Relaxed structures: Ti2BC

The outermost plane of Ti on both faces of a (100) film of Ti2BC was replaced by Mn, Zr or Hf. The film has 16 atoms in its cell. They relaxed, at the in-plane lattice that an earlier step gave it.

A (100) film of Ti2BC, about 9 Å thick (on the ordered crystal's own axes), relaxed in PBEsol (Quantum ESPRESSO):
16
Lattice="3.0499 0 0 0 6.172 0 0 0 20.3295" pbc="T T F"
Ti 2.287 0.838 6.491
C 0.762 2.218 6.688
Ti 2.287 3.601 7.204
B 0.762 5.566 7.553
B 2.287 5.851 8.4
Ti 0.762 1.564 8.924
C 2.287 3.018 9.205
Ti 0.762 4.379 9.484
Ti 2.287 6.138 10.845
C 0.762 1.327 11.125
Ti 2.287 2.781 11.406
B 0.762 4.666 11.929
B 2.287 4.951 12.776
Ti 0.762 0.744 13.126
C 2.287 2.127 13.642
Ti 0.762 3.507 13.839

A (100) film of Ti2BC, about 9 Å thick (on the ordered crystal's own axes), with Mn for the outermost Ti, relaxed in PBEsol (Quantum ESPRESSO):
16
Lattice="3.0499 0 0 0 6.172 0 0 0 20.345" pbc="T T F"
C 0.762 2.124 6.743
Mn 2.287 0.961 6.788
Ti 2.287 3.564 7.177
B 0.762 5.603 7.53
B 2.287 5.834 8.376
Ti 0.762 1.58 8.957
C 2.287 3.035 9.223
Ti 0.762 4.402 9.416
Ti 2.287 6.115 10.929
C 0.762 1.31 11.122
Ti 2.287 2.764 11.388
B 0.762 4.683 11.969
B 2.287 4.914 12.815
Ti 0.762 0.78 13.168
C 2.287 2.22 13.602
Mn 0.762 3.384 13.557

A (100) film of Ti2BC, about 9 Å thick (on the ordered crystal's own axes), with Zr for the outermost Ti, relaxed in PBEsol (Quantum ESPRESSO):
16
Lattice="3.0499 0 0 0 6.172 0 0 0 20.345" pbc="T T F"
Zr 2.287 0.782 6.288
C 0.762 2.304 6.67
Ti 2.287 3.623 7.211
B 0.762 5.527 7.596
B 2.287 5.838 8.41
Ti 0.762 1.569 8.903
C 2.287 3.008 9.217
Ti 0.762 4.37 9.509
Ti 2.287 6.146 10.836
C 0.762 1.337 11.128
Ti 2.287 2.776 11.442
B 0.762 4.679 11.935
B 2.287 4.99 12.749
Ti 0.762 0.721 13.134
C 2.287 2.041 13.675
Zr 0.762 3.562 14.057

A (100) film of Ti2BC, about 9 Å thick (on the ordered crystal's own axes), with Hf for the outermost Ti, relaxed in PBEsol (Quantum ESPRESSO):
16
Lattice="3.0499 0 0 0 6.172 0 0 0 20.345" pbc="T T F"
Hf 2.287 0.796 6.335
C 0.762 2.296 6.662
Ti 2.287 3.625 7.211
B 0.762 5.536 7.591
B 2.287 5.846 8.415
Ti 0.762 1.57 8.916
C 2.287 3.013 9.214
Ti 0.762 4.374 9.504
Ti 2.287 6.143 10.841
C 0.762 1.332 11.131
Ti 2.287 2.775 11.429
B 0.762 4.671 11.93
B 2.287 4.981 12.754
Ti 0.762 0.719 13.134
C 2.287 2.049 13.683
Hf 0.762 3.549 14.01
